Computed properties of LaScPd2In2 (P-3m1)

LaScPd2In2 was modelled from LaScPd2Ga2 (P-3m1) by replacing Ga by In.

VASP relaxed the cell in r2SCAN, with PBE PAW potentials (Sc_sv, Pd, In_d, La), a 450 eV cutoff, Gaussian smearing of 0.1 eV. A copy was also relaxed with PBEsol (VASP) and the machine-learned potential PET-OMAD-S.

Computing times, on virtual CPUs of a shared Intel Xeon server
Method | k-points | One run
r2SCAN (VASP) | 10×10×6 | not given
PBEsol (VASP) | 10×10×6 | not given
rMS-RPBEl (VASP) | 10×10×6 | not given
PET-OMAD-S | n/a | under 1 s on 1 CPU
PBEsol+DMFT (w2dynamics) | 10×10×6 | 5.5 min on 8 CPUs
One run is the wall time to compute the 6-atom cell from scratch, at fixed geometry with those k-points, plus any analysis of its bands, orbitals and charges, which differs between methods. DMFT's k-points and times are for primitive cells, which can have fewer atoms, and one run covers its bands and all the iterations of its loop.

The density of states is a broadened average over interpolated bands, and can be 20% or more from the value at the Fermi level itself. The k-mesh alone can make changes of about 3% in the density of states, so its trend here is hardly resolved.

The crystal is trigonal (P-3m1). Its primitive cell in POSCAR format:
LaScPd2In2
1.0
4.7065 0 0
-2.3533 4.076 0
0 0 7.0119
Sc In Pd La
1 2 2 1
Direct
0 0 0.5
0.3333 0.6667 0.7029
0.6667 0.3333 0.2971
0.3333 0.6667 0.2916
0.6667 0.3333 0.7084
0 0 0

Property | Method and value
Formation energy (eV/atom) | r2SCAN gives −0.799, PBEsol gives −0.723, PET-OMAD-S gives −0.723
Volume per atom (Å³) | r2SCAN gives 22.42, PBEsol gives 21.53, PET-OMAD-S gives 21.60
Bulk modulus (GPa) | PET-OMAD-S gives 77
Density of states within 0.4 eV of E_F (states/eV per atom) | r2SCAN gives 0.63, PBEsol gives 0.68

It has no band gap in r2SCAN. Dynamical mean-field theory (PBEsol+DMFT in w2dynamics; U = 5.1 eV and J = 0.7 eV on Pd d; no 4f states) describes the paramagnet at 600 K. Such results depend on U and J. The paramagnet is a Fermi liquid. It has a mass enhancement of 1.0 and no large unscreened d moment.

At 0 K, PET-OMAD-S finds a vibration that is very soft or unstable.